Relaxed structures: ZrTiC2

One point defect at a time was put into ZrTiC2: C vacancy (next to 2 Ti and 4 Zr); C vacancy (next to 4 Ti and 2 Zr); Zr-on-Ti antisite. The perfect cell has 32 atoms. Its lattice was held, and the atoms relaxed.

A neutral C vacancy (next to 2 Ti and 4 Zr) in ZrTiC2 (P4/mmm), 32-atom cell, relaxed in PBE (VASP):
{"group": "I4/mmm", "cell": {"a": 9.105, "c": 9.063}, "sites": [["C", "2a", 0, 0, 0], ["C", "4c", 0, 0.5, 0], ["C", "8h", 0.2489, 0.2489, 0.5], ["C", "16n", 0, 0.2481, 0.2504], ["Ti", "4d", 0, 0.5, 0.25], ["Ti", "4e", 0, 0, 0.2351], ["Ti", "8f", 0.25, 0.25, 0.25], ["Zr", "8i", 0, 0.2513, 0], ["Zr", "8j", 0, 0.2543, 0.5]]}

A neutral C vacancy (next to 4 Ti and 2 Zr) in ZrTiC2 (P4/mmm), 32-atom cell, relaxed in PBE (VASP):
{"group": "I4/mmm", "cell": {"a": 9.105, "c": 9.063}, "sites": [["C", "2b", 0, 0, 0.5], ["C", "4c", 0, 0.5, 0], ["C", "8h", 0.2499, 0.2499, 0.5], ["C", "16n", 0, 0.2492, 0.2466], ["Ti", "8i", 0, 0.2667, 0], ["Ti", "8j", 0, 0.2471, 0.5], ["Zr", "4d", 0, 0.5, 0.25], ["Zr", "4e", 0, 0, 0.2521], ["Zr", "8f", 0.25, 0.25, 0.25]]}

A neutral Zr-on-Ti antisite in ZrTiC2 (P4/mmm), 32-atom cell, relaxed in PBE (VASP):
{"group": "I4/mmm", "cell": {"a": 9.105, "c": 9.063}, "sites": [["C", "4d", 0, 0.5, 0.25], ["C", "4e", 0, 0, 0.2563], ["C", "8f", 0.25, 0.25, 0.25], ["C", "8i", 0, 0.2561, 0], ["C", "8j", 0, 0.2499, 0.5], ["Ti", "2b", 0, 0, 0.5], ["Ti", "4c", 0, 0.5, 0], ["Ti", "8h", 0.2486, 0.2486, 0.5], ["Zr", "2a", 0, 0, 0], ["Zr", "16n", 0, 0.2511, 0.2512]]}
